Relaxed structures: HfTiSi2

Biaxial strain was applied to HfTiSi2 in the (001) plane. Positive strain is tensile. Indices refer to the conventional cell of the ordered crystal (Pmc21). The atoms and the rest of the lattice relaxed, so that the only stress is the imposed one.

HfTiSi2 (Pmc21), -1.5% biaxial strain in the (001) plane, relaxed in PBE (VASP):
{"group": "Pmc2_1", "cell": {"a": 3.663, "b": 5.065, "c": 6.841}, "sites": [["Hf", "2b", 0.5, 0.3788, 0.3221], ["Si", "2a", 0, 0.3885, 0.0426], ["Si", "2b", 0.5, 0.1023, 0.9572], ["Ti", "2a", 0, 0.1254, 0.6781]]}

HfTiSi2 (Pmc21), -0.75% biaxial strain in the (001) plane, relaxed in PBE (VASP):
{"group": "Pmc2_1", "cell": {"a": 3.691, "b": 5.104, "c": 6.794}, "sites": [["Hf", "2b", 0.5, 0.3787, 0.3234], ["Si", "2a", 0, 0.3875, 0.0428], ["Si", "2b", 0.5, 0.1029, 0.9566], ["Ti", "2a", 0, 0.1253, 0.6771]]}

HfTiSi2 (Pmc21), +0.75% biaxial strain in the (001) plane, relaxed in PBE (VASP):
{"group": "Pmc2_1", "cell": {"a": 3.747, "b": 5.181, "c": 6.706}, "sites": [["Hf", "2b", 0.5, 0.3787, 0.3258], ["Si", "2a", 0, 0.3855, 0.043], ["Si", "2b", 0.5, 0.1038, 0.9557], ["Ti", "2a", 0, 0.1249, 0.6755]]}

HfTiSi2 (Pmc21), +1.5% biaxial strain in the (001) plane, relaxed in PBE (VASP):
{"group": "Pmc2_1", "cell": {"a": 3.775, "b": 5.219, "c": 6.664}, "sites": [["Hf", "2b", 0.5, 0.3787, 0.3269], ["Si", "2a", 0, 0.3847, 0.043], ["Si", "2b", 0.5, 0.1041, 0.9553], ["Ti", "2a", 0, 0.1245, 0.6748]]}

HfTiSi2 (Pmc21), +1.5% biaxial strain in the (001) plane, other dimensions held, relaxed in PBE (VASP):
{"group": "Pmc2_1", "cell": {"a": 3.775, "b": 5.219, "c": 6.749}, "sites": [["Hf", "2b", 0.5, 0.3788, 0.3257], ["Si", "2a", 0, 0.3858, 0.043], ["Si", "2b", 0.5, 0.1038, 0.9556], ["Ti", "2a", 0, 0.1247, 0.6756]]}
